Relaxed structures: In7P3As3Sb

Shear strain was applied to In7P3As3Sb between [100] and [001]. The strain is the decrease of the right angle between them, in hundredths of a radian. Indices refer to the conventional cell of the ordered crystal (Imm2). On the tetragonal axes of the simpler crystal in which P and As aren't told apart, [001] is of the type <001> and [100] is of the type <100>. Only the atoms relaxed in the strained cells.

In7P3As3Sb (Imm2), relaxed in PBEsol (VASP):
{"group": "Imm2", "cell": {"a": 4.291, "b": 4.291, "c": 42.324}, "sites": [["As", "2b", 0, 0.5, 0.0026], ["As", "2b", 0, 0.5, 0.1417], ["As", "2b", 0, 0.5, 0.2809], ["In", "2a", 0, 0, 0.0386], ["In", "2a", 0, 0, 0.1777], ["In", "2a", 0, 0, 0.317], ["In", "2a", 0, 0, 0.4667], ["In", "2a", 0, 0, 0.6058], ["In", "2a", 0, 0, 0.7449], ["In", "2a", 0, 0, 0.8994], ["P", "2b", 0, 0.5, 0.433], ["P", "2b", 0, 0.5, 0.5722], ["P", "2b", 0, 0.5, 0.7113], ["Sb", "2b", 0, 0.5, 0.8582]]}

In7P3As3Sb (Imm2), +1.12% shear strain between [100] and [001], relaxed in r2SCAN (VASP):
{"group": "Cm", "cell": {"a": 42.689, "b": 4.306, "c": 4.307, "beta": 95.15}, "sites": [["As", "2a", 0.2191, 0.5, 0.7218], ["As", "2a", 0.3583, 0.5, 0.86], ["As", "2a", 0.4973, 0.5, 0.998], ["In", "2a", 0.0332, 0, 0.5313], ["In", "2a", 0.1007, 0.5, 0.0967], ["In", "2a", 0.1831, 0, 0.6838], ["In", "2a", 0.2551, 0.5, 0.2553], ["In", "2a", 0.3224, 0, 0.8214], ["In", "2a", 0.3941, 0.5, 0.3934], ["In", "2a", 0.4614, 0, 0.9591], ["P", "2a", 0.0669, 0.5, 0.5656], ["P", "2a", 0.2887, 0, 0.2903], ["P", "2a", 0.4278, 0, 0.428], ["Sb", "2a", 0.1419, 0, 0.1453]]}

In7P3As3Sb (Imm2), +1.12% shear strain between [100] and [001], relaxed in PBEsol (VASP):
{"group": "Cm", "cell": {"a": 42.493, "b": 4.291, "c": 4.291, "beta": 95.15}, "sites": [["As", "2a", 0.2191, 0.5, 0.722], ["As", "2a", 0.3583, 0.5, 0.86], ["As", "2a", 0.4974, 0.5, 0.9984], ["In", "2a", 0.0333, 0, 0.5317], ["In", "2a", 0.1006, 0.5, 0.0964], ["In", "2a", 0.183, 0, 0.6835], ["In", "2a", 0.2552, 0.5, 0.2555], ["In", "2a", 0.3223, 0, 0.8209], ["In", "2a", 0.3942, 0.5, 0.3933], ["In", "2a", 0.4614, 0, 0.9592], ["P", "2a", 0.0669, 0.5, 0.5656], ["P", "2a", 0.2887, 0, 0.29], ["P", "2a", 0.4278, 0, 0.4282], ["Sb", "2a", 0.1418, 0, 0.1452]]}

In7P3As3Sb (Imm2), +2.25% shear strain between [100] and [001], relaxed in r2SCAN (VASP):
{"group": "Cm", "cell": {"a": 42.643, "b": 4.306, "c": 4.307, "beta": 94.51}, "sites": [["As", "2a", 0.2191, 0.5, 0.7244], ["As", "2a", 0.3583, 0.5, 0.8617], ["As", "2a", 0.4973, 0.5, 0.9988], ["In", "2a", 0.0332, 0, 0.5296], ["In", "2a", 0.1007, 0.5, 0.093], ["In", "2a", 0.1831, 0, 0.6843], ["In", "2a", 0.2551, 0.5, 0.2554], ["In", "2a", 0.3224, 0, 0.8202], ["In", "2a", 0.3941, 0.5, 0.3924], ["In", "2a", 0.4614, 0, 0.957], ["P", "2a", 0.0669, 0.5, 0.5647], ["P", "2a", 0.2887, 0, 0.2916], ["P", "2a", 0.4278, 0, 0.4284], ["Sb", "2a", 0.1419, 0, 0.1485]]}

In7P3As3Sb (Imm2), +2.25% shear strain between [100] and [001], relaxed in PBEsol (VASP):
{"group": "Cm", "cell": {"a": 42.447, "b": 4.291, "c": 4.291, "beta": 94.51}, "sites": [["As", "2a", 0.0026, 0, 0.0009], ["As", "2a", 0.1417, 0, 0.138], ["As", "2a", 0.281, 0, 0.2751], ["In", "2a", 0.0386, 0.5, 0.0432], ["In", "2a", 0.1058, 0, 0.6074], ["In", "2a", 0.1777, 0.5, 0.1803], ["In", "2a", 0.2448, 0, 0.7443], ["In", "2a", 0.317, 0.5, 0.3158], ["In", "2a", 0.3994, 0, 0.9077], ["In", "2a", 0.4667, 0.5, 0.4702], ["P", "2a", 0.0722, 0.5, 0.5715], ["P", "2a", 0.2113, 0.5, 0.7085], ["P", "2a", 0.433, 0, 0.4357], ["Sb", "2a", 0.3582, 0.5, 0.8513]]}

In7P3As3Sb (Imm2), +3.38% shear strain between [100] and [001], relaxed in r2SCAN (VASP):
{"group": "Cm", "cell": {"a": 42.597, "b": 4.306, "c": 4.307, "beta": 93.86}, "sites": [["As", "2a", 0.2191, 0.5, 0.7273], ["As", "2a", 0.3583, 0.5, 0.8636], ["As", "2a", 0.4973, 0.5, 0.9996], ["In", "2a", 0.0332, 0, 0.5279], ["In", "2a", 0.1007, 0.5, 0.0884], ["In", "2a", 0.1831, 0, 0.6852], ["In", "2a", 0.2551, 0.5, 0.2558], ["In", "2a", 0.3224, 0, 0.819], ["In", "2a", 0.3942, 0.5, 0.3919], ["In", "2a", 0.4615, 0, 0.9547], ["P", "2a", 0.0669, 0.5, 0.5629], ["P", "2a", 0.2887, 0, 0.293], ["P", "2a", 0.4278, 0, 0.4287], ["Sb", "2a", 0.1418, 0, 0.1521]]}

In7P3As3Sb (Imm2), +3.38% shear strain between [100] and [001], relaxed in PBEsol (VASP):
{"group": "Cm", "cell": {"a": 42.402, "b": 4.291, "c": 4.291, "beta": 93.87}, "sites": [["As", "2a", 0.0027, 0, 0.0003], ["As", "2a", 0.1417, 0, 0.136], ["As", "2a", 0.281, 0, 0.2719], ["In", "2a", 0.0386, 0.5, 0.046], ["In", "2a", 0.1058, 0, 0.608], ["In", "2a", 0.1776, 0.5, 0.1813], ["In", "2a", 0.2448, 0, 0.7438], ["In", "2a", 0.317, 0.5, 0.3146], ["In", "2a", 0.3994, 0, 0.9126], ["In", "2a", 0.4667, 0.5, 0.4723], ["P", "2a", 0.0722, 0.5, 0.5715], ["P", "2a", 0.2113, 0.5, 0.7068], ["P", "2a", 0.4331, 0, 0.4375], ["Sb", "2a", 0.3583, 0.5, 0.8473]]}
